Relaxed structures: AlGa3N2Sb2

In AlGa3N2Sb2, every N atom was replaced by P or As. Each began in the structure of AlGa3N2Sb2, and the atoms and the lattice relaxed within its symmetry.

AlGa3N2Sb2 (Cm), unstable to distortion according to a learned potential, relaxed in rev-vdW-DF2 (VASP):
{"group": "Cm", "cell": {"a": 11.794, "b": 3.123, "c": 9.222, "beta": 117.98}, "sites": [["Al", "2a", 0.2687, 0.5, 0.2628], ["Ga", "2a", 0.0392, 0.5, 0.9262], ["Ga", "2a", 0.0725, 0, 0.2483], ["Ga", "2a", 0.3014, 0, 0.9746], ["N", "2a", 0.2275, 0.5, 0.0347], ["N", "2a", 0.4898, 0, 0.1028], ["Sb", "2a", 0.0157, 0, 0.4984], ["Sb", "2a", 0.3352, 0.5, 0.7022]]}
